Magnetic moments of Ho4MnS7 (Cm)

The starting structure is Materials Project mp-1223970.

Method
VASP relaxed the atoms and the lattice in PBE, with PBE PAW potentials (S, Mn_pv, Ho_3), a 520 eV cutoff, Gaussian smearing of 0.05 eV and 4×3×2 k-points along the computed cell's own vectors. The spins are collinear and spin–orbit coupling is left out, so no moment has an orbital part. An atom's moment is the part within a sphere round it, so the atoms' moments needn't add up to the cell's. In a test, such moments on V to Ni lay typically 0.2 to 0.4 μB from measured ordered moments. In a test, a search of spin orders like the one below ended with antiparallel spins for three in four known antiferromagnets, and with parallel ones for seven in eight ferromagnets.

Computing times, on virtual CPUs of a shared Intel Xeon server
Method | k-points | Work | Runs | Total CPU time
PBE (VASP) | 4×3×2 | 1 cell of 24 atoms, relaxed | 9 | 22 h
A total includes any relaxation, mostly from another method's geometry, and further runs for band edges, spin states, other properties or references, whose cells and meshes can differ.

The 4f electrons of Ho are frozen in the core, as in Ho³⁺, so no computed moment includes theirs. By Hund's rules the free ion has 10 μB, from spin and orbit together, and a crystal's field can lower that. The PBE formation energy is against the pure elements, each relaxed by the same method. It includes the fitted corrections of Wang et al. (2021) that the Materials Project uses: −0.503 eV for each S. In a test on known compounds, such values lay typically 0.05 eV per atom from measured enthalpies, and over 0.18 in one case of ten. It doesn't show whether the crystal is stable against other compounds.

Structure
The crystal is monoclinic (Cm). Its 24-atom cell in fractional coordinates:
a, b, c = 6.522, 7.574, 11.414 Å; α, β, γ = 90°, 104.37°, 106.88°
S 0.4894 0.3723 0.3604
S 0.5386 0.1346 0.6471
S 0.675 0.1687 0.9481
S 0.318 0.3295 0.0512
S 0.0687 0.0172 0.7746
S 0.9242 0.481 0.2153
S 0.9951 0.2488 0.5075
S 0.4894 0.8723 0.3604
S 0.5386 0.6347 0.6471
S 0.675 0.6687 0.9481
S 0.318 0.8295 0.0512
S 0.0687 0.5172 0.7746
S 0.9242 0.981 0.2153
S 0.9951 0.7488 0.5075
Mn 0.7706 0.4426 0.5781
Mn 0.7706 0.9426 0.5781
Ho 0.384 0.346 0.793
Ho 0.6111 0.1528 0.1975
Ho 0.9972 0.4993 0.9936
Ho 0.2282 0.0571 0.4335
Ho 0.384 0.846 0.793
Ho 0.6111 0.6528 0.1975
Ho 0.9972 0.9993 0.9936
Ho 0.2282 0.5571 0.4335

Spin moments in μB, without the 4f electrons of Ho, in the same order of atoms:
PBE: 0.02 0.00 0.00 0.00 −0.02 0.00 0.00 −0.02 0.00 0.00 0.00 0.02 0.00 0.00 4.28 −4.28 −0.03 0.00 0.01 0.04 0.03 0.00 −0.01 −0.04

Results
Property | Method and value
Net spin moment of the 24-atom cell, without the 4f electrons of Ho | PBE gives 0.00 μB
Formation energy | PBE gives −2.085 eV/atom
Volume | PBE gives 21.71 Å³ per atom

In PBE the state given has antiparallel spins that cancel, and a gap at the computed k-points. Its spins started with sizes of 5 μB on Mn. The cell was doubled to hold this order. The crystal was first relaxed from a start with parallel spins, and two other patterns of signs were then tried at that geometry. The lower lay 20 meV per atom of Mn below the first state, so it was relaxed in its turn and is the one given. The first had parallel spins, with a net moment of 10.00 μB for this cell. An order that wasn't tried may lie lower. The relaxation kept the symmetry of the atoms and their starting spins. Any distortions of under 0.02 Å were then averaged out.